Relaxed structures: Cu3Zn2

Biaxial strain was applied to Cu3Zn2 in the (0001) plane. Positive strain is tensile. Indices refer to the conventional cell of the ordered crystal (R-3m). On the cubic axes of the simpler crystal in which Zn and Cu aren't told apart, (0001) is of the type {111}. The atoms and the rest of the lattice relaxed, so that the only stress is the imposed one.

Cu3Zn2 (R-3m), +1.5% biaxial strain in the (0001) plane, relaxed in PBE (VASP):
{"group": "R-3m", "cell": {"a": 2.681, "c": 31.864}, "sites": [["Cu", "3b", 0, 0, 0.5], ["Cu", "6c", 0, 0, 0.1029], ["Zn", "6c", 0, 0, 0.2968]]}

Cu3Zn2 (R-3m), +3% biaxial strain in the (0001) plane, relaxed in PBE (VASP):
{"group": "R-3m", "cell": {"a": 2.721, "c": 31.423}, "sites": [["Cu", "3b", 0, 0, 0.5], ["Cu", "6c", 0, 0, 0.1027], ["Zn", "6c", 0, 0, 0.297]]}

Cu3Zn2 (R-3m), +4.5% biaxial strain in the (0001) plane, relaxed in PBE (VASP):
{"group": "R-3m", "cell": {"a": 2.761, "c": 31.053}, "sites": [["Cu", "3b", 0, 0, 0.5], ["Cu", "6c", 0, 0, 0.1027], ["Zn", "6c", 0, 0, 0.2969]]}

Cu3Zn2 (R-3m), +4.5% biaxial strain in the (0001) plane, other dimensions held, relaxed in PBE (VASP):
{"group": "R-3m", "cell": {"a": 2.761, "c": 32.337}, "sites": [["Cu", "3b", 0, 0, 0.5], ["Cu", "6c", 0, 0, 0.1034], ["Zn", "6c", 0, 0, 0.2959]]}
